Relaxed structures: In

In pure In, one In atom in 32 was replaced by Zn or Cd. All runs used one cell of 32 atoms, in which the atoms and the lattice relaxed.

Zn substituting for In in In (Im-3m), 1 in 32, relaxed in PBE (Quantum ESPRESSO):
{"group": "Fm-3m", "cell": {"a": 15.184}, "sites": [["In", "4b", 0, 0, 0.5], ["In", "8c", 0.25, 0.25, 0.25], ["In", "24d", 0, 0.25, 0.25], ["In", "24e", 0, 0, 0.2556], ["In", "32f", 0.1181, 0.1181, 0.1181], ["In", "32f", 0.127, 0.127, 0.373], ["Zn", "4a", 0, 0, 0]]}

Cd substituting for In in In (Im-3m), 1 in 32, relaxed in PBE (Quantum ESPRESSO):
{"group": "Fm-3m", "cell": {"a": 15.225}, "sites": [["Cd", "4a", 0, 0, 0], ["In", "4b", 0, 0, 0.5], ["In", "8c", 0.25, 0.25, 0.25], ["In", "24d", 0, 0.25, 0.25], ["In", "24e", 0, 0, 0.2511], ["In", "32f", 0.1231, 0.1231, 0.1231], ["In", "32f", 0.1257, 0.1257, 0.3743]]}
